Monoclinic HfTa2Te6 from first principles

The starting structure is a calculated one, made by putting other elements into a structure from the Materials Project or the Crystallography Open Database and relaxing it with the learned potential PET-OMat.

How was it computed?
VASP relaxed the cell in r2SCAN+D3(BJ), with PBE PAW potentials (Te, Hf_pv, Ta_pv), a 450 eV cutoff, Gaussian smearing of 0.1 eV. A copy was also relaxed with rev-vdW-DF2 (VASP).

Computing times, on virtual CPUs of a shared AMD EPYC server
Method | k-points | One run
r2SCAN+D3(BJ) (VASP) | 9×9×4 | not given
r2SCAN+D3(BJ) (GPAW) | 9×9×4 | 12 min on 8 CPUs
rev-vdW-DF2 (VASP) | 9×9×4 | not given
One run is the wall time to compute the 9-atom cell from scratch, at fixed geometry with those k-points, plus any analysis of its bands, orbitals and charges, which differs between methods.

The density of states is a broadened average over interpolated bands, and can be 20% or more from the value at the Fermi level itself.

What does the calculation predict?
Property | Method and value
Formation energy (eV/atom) | r2SCAN+D3(BJ) gives −0.570, rev-vdW-DF2 gives −0.468
Volume per atom (Å³) | r2SCAN+D3(BJ) gives 27.99, rev-vdW-DF2 gives 27.52
Density of states at E_F (states/eV per atom) | r2SCAN+D3(BJ) gives 0.54, rev-vdW-DF2 gives 0.58

It has no band gap in r2SCAN+D3(BJ), and the states at the Fermi level are mainly Ta d and Te p.

Where are the atoms?
data_HfTa2Te6
_symmetry_space_group_name_H-M 'C2/m'
_symmetry_Int_Tables_number 12
_cell_length_a 15.017
_cell_length_b 3.765
_cell_length_c 9.503
_cell_angle_alpha 90
_cell_angle_beta 110.33
_cell_angle_gamma 90
loop_
_atom_site_label
_atom_site_fract_x
_atom_site_fract_y
_atom_site_fract_z
Te1 0.0305 0 0.3145
Te2 0.3142 0 0.3522
Te3 0.6472 0 0.0361
Hf1 0 0 0
Ta1 0.3221 0 0.6455